Crystal record: HfNi3Si3Ge (Pm)

This crystal was derived from HfTi3Si3Ge (Pm; itself made from TiSi by substitution) by replacing Ti by Ni.

How was it computed?
VASP relaxed the cell in PBE, with PBE PAW potentials (Si, Ni, Ge_d, Hf_pv), a 500 eV cutoff, Gaussian smearing of 0.1 eV. A copy was also relaxed with the machine-learned potential PET-OMat-S.

Computing times, on virtual CPUs of a shared server
Method | k-points | One run
PBE (VASP) | 8×10×6 | 3.3 min on 4 CPUs
PET-OMat-S | n/a | 1.3 s on 1 CPU
One run is the wall time to compute the 8-atom cell from scratch, at fixed geometry with those k-points, plus any analysis of its bands, orbitals and charges, which differs between methods.

A machine-learned potential finds that this structure, once disturbed, distorts and gains at least 9 meV per atom. The density of states is a broadened average over interpolated bands, and can be 20% or more from the value at the Fermi level itself. The properties listed below are for a state with no moment on Ni.

Where are the atoms?
The crystal is monoclinic (Pm). Its primitive cell in extended XYZ format, in Å:
8
Lattice="-0.3301 0 -4.8025 0 -3.7855 0 -6.1226 0 -0.3778" pbc="T T T"
Si -1.154 0 -1.547
Si -4.865 0 -3.159
Si -1.836 -1.893 -4.837
Ni -3.275 0 -4.854
Ni -6.107 -1.893 -2.658
Ni -0.921 0 -3.846
Ge -5.136 -1.893 -5.071
Hf -3.042 -1.893 -2.404

What is known of its stability?
At 0 K, PET-OMat-S finds it unstable, with imaginary vibration in a supercell of 64 atoms (down to 60i cm⁻¹).

What does the calculation predict?
Property | Method and value
Formation energy (eV/atom) | PBE gives −0.408, PET-OMat-S gives −0.392
Volume per atom (Å³) | PBE gives 13.85, PET-OMat-S gives 13.78
Bulk modulus (GPa) | PET-OMat-S gives 140
Density of states at E_F (states/eV per atom) | PBE gives 0.40

It has no band gap in PBE.